Orthorhombic SrCa3Si2 from first principles

SrCa3Si2 was built from SrCa3Ge2 (Pmc21) by replacing Ge by Si.

Method
The geometry is from HSE06 (VASP, 500 eV cutoff) under symmetry constraints. Values from r2SCAN (VASP) and the machine-learned potential PET-OMat-S+D3(BJ) follow a separate relaxation.

Computing times, on virtual CPUs of a shared AMD EPYC server
Method | k-points | One run
HSE06 (VASP) | 3×2×2 | 8.4 min on 12 CPUs
r2SCAN (VASP) | 6×3×4 | 4.1 min on 4 CPUs
B3PW91 (VASP) | 3×2×2 | 2.8 min on 16 CPUs
PET-OMat-S+D3(BJ) | n/a | under 1 s on 1 CPU
One run is the wall time to compute the 12-atom cell from scratch, at fixed geometry with those k-points, plus any analysis of its bands, orbitals and charges, which differs between methods. Semilocal runs correct the energies, forces and stresses of HSE06 (VASP) for a coarse k-mesh, and a single run's time leaves them out.

The HSE06 k-mesh is coarse, which can put its gap about 0.1 eV off. A review of the runs doubts the band gap from N12 (VASP), as the k-points may have missed a band edge, or a crossing of bands.

Structure
The crystal is orthorhombic (Pmc21). Its primitive cell in POSCAR format:
SrCa3Si2
1.0
4.8776 0 0
0 9.0748 0
0 0 7.8974
Ca Si Sr
6 4 2
Direct
0 0.3283 0.6306
0 0.6717 0.1306
0.5 0.181 0.3312
0.5 0.819 0.8312
0.5 0.4256 0.9574
0.5 0.5744 0.4574
0 0.3578 0.2431
0 0.6422 0.7431
0.5 0.1472 0.7204
0.5 0.8528 0.2204
0 0.0709 0.0002
0 0.9291 0.5002

Stability
At 0 K, PET-OMat-S+D3(BJ) finds no imaginary vibration in a supercell of 24 atoms.

Properties
Property | Method and value
Band gap (eV) | HSE06 gives 0.84, r2SCAN gives 0.64
Formation energy (eV/atom) | HSE06 gives −0.471, r2SCAN gives −0.535, PET-OMat-S+D3(BJ) gives −0.490
Volume per atom (Å³) | HSE06 gives 29.13, r2SCAN gives 29.06, PET-OMat-S+D3(BJ) gives 27.74
Bulk modulus (GPa) | PET-OMat-S+D3(BJ) gives 38

In HSE06 the gap is direct; the valence edge is mainly Si p and Ca d; the conduction edge is mainly Ca d and Sr d. N12 typically makes a semiconductor's gap 0.9 eV too narrow. N12 in the program VASP disagrees on the band gap, giving 0.11 eV. The hybrid B3PW91 in the program VASP disagrees on the band gap, giving 1.27 eV.